Hexagonal WMoGe2 from first principles

WMoGe2 was derived from WMoP2 (P-6m2; itself made from MoP by substitution) by replacing P by Ge.

How was it computed?
PBE: plane-wave DFT (VASP), gave the structure
SevenNet-l3i5: machine-learned potential, relaxed for itself

Computing times, on virtual CPUs of a shared server
Method | k-points | One run
PBE (VASP) | 12×12×6 | 94 s on 1 CPU
LAK (VASP) | 12×12×6 | 3.9 min on 1 CPU
SevenNet-l3i5 | n/a | under 1 s on 1 CPU
One run is the wall time to compute the 4-atom cell from scratch, at fixed geometry with those k-points, plus any analysis of its bands, orbitals and charges, which differs between methods.

The plasma energy is the unscreened one, from the bands' slopes on the Fermi surface, which was sampled on a fine grid of its own, and not on the k-mesh. It is not the plasmon's energy, which is shifted by transitions between bands. Among metals that have been measured, Drude fits to optical data mostly come within 10% of such values for simple and noble metals. They are up to about 40% lower for transition metals and their compounds, and lower still for strongly correlated ones. The mean over directions is a root mean square. Spin-orbit coupling can matter with W: in tests on metals with 5d elements, it lowered the plasma energy by 5% typically and 17% at most. The product ρλ of resistivity and mean free path follows from the Fermi surface alone, which was sampled on a fine grid of its own, and not on the k-mesh. It assumes one mean free path λ for all electrons, and gives neither ρ nor λ by itself. The smaller it is, the less resistivity a thin film's or wire's surfaces add. As a guide to real films it is rough: among metals that have been measured, fits to resistivity against thickness match it for some, and are larger for most, at times tenfold. The mean over directions is a harmonic one, and can be far from the value in any one direction: here the values in the basal plane and along c differ by a factor of up to 1.9. Spin-orbit coupling can matter with W: in tests on W and Pt, it raised ρλ by 10 to 25%.

Where are the atoms?
The crystal is hexagonal (P-6m2). Its primitive cell in fractional coordinates:
a, b, c = 3.209, 3.209, 7.225 Å; α, β, γ = 90°, 90°, 120°
Ge 0.3333 0.6667 0.2477
Ge 0.3333 0.6667 0.7523
Mo 0 0 0
W 0 0 0.5

What does the calculation predict?
Property | PBE | SevenNet-l3i5
Formation energy (eV/atom) | 0.086 | 0.052
Volume per atom (Å³) | 16.11 | 16.08
Drude plasma energy (mean over directions), in eV | 3.35 | n/a
Resistivity times mean free path, ρλ (mean over directions), in 10⁻¹⁶ Ω m² | 21.3 | n/a

It has no band gap in PBE, and the states at the Fermi level are mainly Mo d and W d.

What is known of its stability?
At 0 K, PBE finds no imaginary vibration at the zone centre. In PBE it is unstable against its elements.